Crystal record: Mn2Nb3P5 (P-6m2)

This crystal was derived from W2Mo3P5 (P-6m2; itself made from MoP by substitution) by replacing Mo by Nb, then replacing W by Mn.

How was it computed?
We optimised the atoms and lattice with plane-wave PBEsol in GPAW, keeping the symmetry. We then ran r2SCAN+rVV10 (VASP) on the result. For comparison we relaxed it with the machine-learned potential PET-OMat-S.

Computing times, on virtual CPUs of a shared server
Method | k-points | One run
PBEsol (GPAW) | 11×11×2 | 2 min on 6 CPUs
r2SCAN+rVV10 (VASP) | 11×11×2 | not given
PET-OMat-S | n/a | under 1 s on 1 CPU
One run is the wall time to compute the 10-atom cell from scratch, at fixed geometry with those k-points, plus any analysis of its bands, orbitals and charges, which differs between methods.

The formation energy's elemental references include antiferromagnetic fcc Mn and orthorhombic P. The spins were started parallel, and another order may lie lower.

Where are the atoms?
data_Mn2Nb3P5
_symmetry_space_group_name_H-M 'P-6m2'
_symmetry_Int_Tables_number 187
_cell_length_a 3.256
_cell_length_b 3.256
_cell_length_c 15.421
_cell_angle_alpha 90
_cell_angle_beta 90
_cell_angle_gamma 120
loop_
_atom_site_label
_atom_site_fract_x
_atom_site_fract_y
_atom_site_fract_z
P1 0.6667 0.3333 0.2169
P2 0.6667 0.3333 0
P3 0.6667 0.3333 0.3913
Nb1 0 0 0.109
Nb2 0 0 0.5
Mn1 0 0 0.3043

What is known of its stability?
At 0 K, PET-OMat-S finds no imaginary vibration in a supercell of 40 atoms.

What does the calculation predict?
Formation energy (eV/atom): PBEsol gives −0.836, PET-OMat-S gives −0.744
Spin moment per atom (μB): PBEsol gives 0.29, r2SCAN+rVV10 gives 0.40
Volume per atom (Å³): PBEsol gives 14.15, PET-OMat-S gives 14.57
Bulk modulus (GPa): PET-OMat-S gives 145

It has no band gap in PBEsol, and the states at the Fermi level are mainly Mn d and Nb d.